Relaxed structures: GdCu2O4

In GdCu2O4, one O atom in 16 was replaced by N or Br. All runs used one cell of 28 atoms, in which the atoms and the lattice relaxed.

N substituting for O in GdCu2O4 (I41/a), 1 in 16, spin-polarized, relaxed in PBEsol:
28
Lattice="4.0072 4.7753 -0.0244 -4.0161 4.7829 0.0306 0.0589 0.0051 8.0056" pbc="T T T"
O 1.274 4.041 0.428
N 0.435 1.676 0.684
Gd -1.006 3.58 1.011
O 1.569 6.461 1.256
O -3.273 4.109 1.569
Cu 2.019 4.771 1.992
Cu 0.006 7.177 1.994
O -0.715 5.488 2.453
O 2.47 3.1 2.727
Gd 1.028 1.204 3.004
O -0.411 3.104 3.285
O 2.76 5.487 3.555
Cu -1.976 2.396 4.023
Cu 0.029 4.786 4.009
O -2.713 4.083 4.454
O 0.464 6.467 4.738
Gd -0.97 8.364 5.029
O -2.409 6.477 5.312
O 0.771 4.085 5.57
Cu 0.048 2.402 6.035
Cu -1.97 4.786 6.017
O 3.318 5.474 6.422
O -1.532 3.102 6.743
Gd 1.048 5.984 7.008
O -0.382 7.865 7.28
O -1.228 5.486 7.587
Cu 0.069 0.018 7.99
Cu -1.97 7.143 8.019

Br substituting for O in GdCu2O4 (I41/a), 1 in 16, spin-polarized, relaxed in PBEsol:
28
Lattice="4.0839 4.8643 -0.0179 -4.0853 4.8661 0.1269 -0.028 0.0916 8.2135" pbc="T T T"
O 1.756 4.234 0.351
Br 0.397 1.842 0.746
Gd -1.424 3.878 1.214
O 1.44 6.585 1.384
O 0.536 8.972 1.726
Cu 2.058 4.907 2.074
Cu -0.136 7.282 2.192
O -0.93 5.624 2.654
O 2.409 3.182 2.864
Gd 0.979 1.3 3.438
O -0.522 3.216 3.417
O 2.759 5.647 3.656
Cu -0.047 4.905 4.163
Cu 2.003 7.34 4.167
O -2.802 4.182 4.737
O 0.425 6.599 4.864
Gd -1.029 8.576 5.197
O 0.751 4.198 5.703
O -2.47 6.655 5.656
Cu -0.02 2.522 6.181
Cu -2.026 4.901 6.319
O 3.296 5.644 6.434
O -1.557 3.217 7.034
Gd 1.093 6.106 7.17
O -0.216 7.99 7.279
O -1.189 5.62 7.848
Cu -1.726 7.431 8.187
Cu -0.163 9.64 8.165
